Computed properties of Pb3Cd3SeS2Te3 (Cm)

Pb3Cd3SeS2Te3 was modelled from PbCdSeTe (R3m; itself made from PbSe by substitution) by replacing 66.7% of the Se by S in an ordered pattern.

PBE: plane-wave DFT (VASP), gave the structure
HSE06@PBE: hybrid DFT (GPAW), at the PBE geometry
SevenNet-0: machine-learned potential, relaxed for itself

Computing times, on virtual CPUs of a shared server
Method | k-points | One run
PBE (VASP) | 4×5×5 | not given
HSE06@PBE (GPAW) | 2×3×3 | 5.5 min on 4 CPUs
SevenNet-0 | n/a | under 1 s on 1 CPU
One run is the wall time to compute the 12-atom cell from scratch, at fixed geometry with those k-points, plus any analysis of its bands, orbitals and charges, which differs between methods.

Spin-orbit coupling is left out of the properties listed below, though the crystal holds Pb and Te. The formation energy's elemental references include the S8 molecule.

Property | PBE | HSE06@PBE | SevenNet-0
Band gap (eV) | 0.27 | 0.66 | n/a
Formation energy (eV/atom) | −0.400 | n/a | −0.443
Volume per atom (Å³) | 28.22 | n/a | 28.05
Bulk modulus (GPa) | n/a | n/a | 44

At 0 K, SevenNet-0 finds no imaginary vibration at the zone centre.

{"space_group": "Cm (No. 8)", "abc_angstrom": [7.456, 12.896, 7.472], "angles": [90, 109.53, 90], "sites": [["Se", "2a", 0.2385, 0, 0.7202], ["S", "4b", 0.2421, 0.3341, 0.7236], ["Cd", "2a", 0.5205, 0, 0.5292], ["Cd", "4b", 0.0031, 0.1718, 0.5262], ["Te", "4b", 0.2584, 0.1651, 0.2703], ["Te", "2a", 0.755, 0, 0.2678], ["Pb", "2a", 0.9869, 0, 0.9771], ["Pb", "4b", 0.496, 0.1689, 0.9829]]}

Cd has 2 S at 2.80 to 2.82, 1 Se at 2.90 to 2.91 and 3 Te at 3.01 to 3.12 Å.